Orthorhombic Nb2WMo from first principles

This crystal was built from Ti2WMo (Pmmm; itself made from Mo by substitution) by replacing Ti by Nb.

How was it computed?
We optimised the atoms and lattice with plane-wave PBE in VASP, keeping the symmetry.

Computing times, on virtual CPUs of a shared server
Method | k-points | One run
PBE (VASP) | 12×9×9 | 73 s on 1 CPU
r2SCAN+rVV10 (VASP) | 12×9×9 | 4 min on 2 CPUs
One run is the wall time to compute the 4-atom cell from scratch, at fixed geometry with those k-points, plus any analysis of its bands, orbitals and charges, which differs between methods.

The plasma energy is the unscreened one, from the bands' slopes on the Fermi surface, which was sampled on a fine grid of its own, and not on the k-mesh. It is not the plasmon's energy, which is shifted by transitions between bands. Among metals that have been measured, Drude fits to optical data mostly come within 10% of such values for simple and noble metals. They are up to about 40% lower for transition metals and their compounds, and lower still for strongly correlated ones. The mean over directions is a root mean square. Spin-orbit coupling can matter with W: in tests on metals with 5d elements, it lowered the plasma energy by 5% typically and 17% at most. The product ρλ of resistivity and mean free path follows from the Fermi surface alone, which was sampled on a fine grid of its own, and not on the k-mesh. It assumes one mean free path λ for all electrons, and gives neither ρ nor λ by itself. The smaller it is, the less resistivity a thin film's or wire's surfaces add. As a guide to real films it is rough: among metals that have been measured, fits to resistivity against thickness match it for some, and are larger for most, at times tenfold. The mean over directions is a harmonic one. Spin-orbit coupling can matter with W: in tests on W and Pt, it raised ρλ by 10 to 25%.

What does the calculation predict?
Formation energy (eV/atom): PBE gives −0.071
Volume per atom (Å³): PBE gives 16.85
Drude plasma energy (mean over directions), in eV: PBE gives 7.82
Resistivity times mean free path, ρλ (mean over directions), in 10⁻¹⁶ Ω m²: PBE gives 6.87

It has no band gap in PBE, and the states at the Fermi level are mainly Nb d and Mo d.

What is known of its stability?
At 0 K, PBE finds no imaginary vibration at the zone centre.

Where are the atoms?
data_Nb2WMo
_symmetry_space_group_name_H-M 'Pmmm'
_symmetry_Int_Tables_number 47
_cell_length_a 3.228
_cell_length_b 4.563
_cell_length_c 4.577
_cell_angle_alpha 90
_cell_angle_beta 90
_cell_angle_gamma 90
loop_
_atom_site_label
_atom_site_fract_x
_atom_site_fract_y
_atom_site_fract_z
Nb1 0.5 0.5 0
Nb2 0 0.5 0.5
Mo1 0.5 0 0.5
W1 0 0 0